Trigonal TiNi2As2 from first principles

TiNi2As2 was derived from HfNi2As2 (P-3m1) by replacing Hf by Ti.

Structure relaxed by r2SCAN in a DFT program. Relaxed separately: the hybrid HSE06.

Computing times, on virtual CPUs of a shared AMD EPYC server
Method | k-points | One run
r2SCAN | 11×11×7 | 35 s on 1 CPU
r2SCAN+rVV10 | 11×11×7 | 22 s on 1 CPU
HSE06 | 9×9×6 | 36 s on 4 CPUs
PBEsol+DMFT (w2dynamics) | 14×14×8 | not given
One run is the wall time to compute the 5-atom cell from scratch, at fixed geometry with those k-points, plus any analysis of its bands, orbitals and charges, which differs between methods. DMFT's k-points and times are for primitive cells, which can have fewer atoms, and one run covers its bands and all the iterations of its loop.

The properties listed below are for a state with no moment on Ni. The plasma energy is the unscreened one, from the bands' slopes on the Fermi surface, which was sampled on a fine grid of its own, and not on the k-mesh. It is not the plasmon's energy, which is shifted by transitions between bands. Among metals that have been measured, Drude fits to optical data mostly come within 10% of such values for simple and noble metals. They are up to about 40% lower for transition metals and their compounds, and lower still for strongly correlated ones. The mean over directions is a root mean square. The product ρλ of resistivity and mean free path follows from the Fermi surface alone, which was sampled on a fine grid of its own, and not on the k-mesh. It assumes one mean free path λ for all electrons, and gives neither ρ nor λ by itself. The smaller it is, the less resistivity a thin film's or wire's surfaces add. As a guide to real films it is rough: among metals that have been measured, fits to resistivity against thickness match it for some, and are larger for most, at times tenfold. The mean over directions is a harmonic one. HSE06 tends to make a metal's bands too wide and its moments too large, so a GGA is often nearer to measurement.

The crystal is trigonal (P-3m1). Its primitive cell in JSON:
{"lattice_angstrom": [[3.8628, 0.0, 0.0], [-1.9314, 3.3453, 0.0], [0.0, 0.0, 5.7788]], "species": ["Ni", "Ni", "As", "As", "Ti"], "fractional": [[0.3333, 0.6667, 0.3362], [0.6667, 0.3333, 0.6638], [0.3333, 0.6667, 0.7456], [0.6667, 0.3333, 0.2544], [0.0, 0.0, 0.0]]}

At 0 K, PBEsol in a DFT program finds no imaginary vibration in a supercell of 160 atoms, though HSE06 finds almost no stiffness against one strain.

Method | Formation energy (eV/atom) | Volume per atom (Å³) | Drude plasma energy (mean over directions), in eV | Resistivity times mean free path, ρλ (mean over directions), in 10⁻¹⁶ Ω m²
r2SCAN | −0.555 | 14.93 | 4.77 | 9.8
HSE06 | −0.577 | 14.74 | n/a | n/a

It has no band gap in r2SCAN, and the states at the Fermi level are mainly Ni d and Ti d. It has none in HSE06 either. Dynamical mean-field theory (PBEsol+DMFT in w2dynamics; U = 8.5 eV and J = 0.93 eV on Ni d; U = 3.7 eV and J = 0.57 eV on Ti d; a static U of 2 eV on As p) describes the paramagnet at 600 K. Such results depend on U and J, and some true Mott insulators stay metals. The paramagnet is a Fermi liquid. It has a mass enhancement of 1.3 and no large unscreened d moment.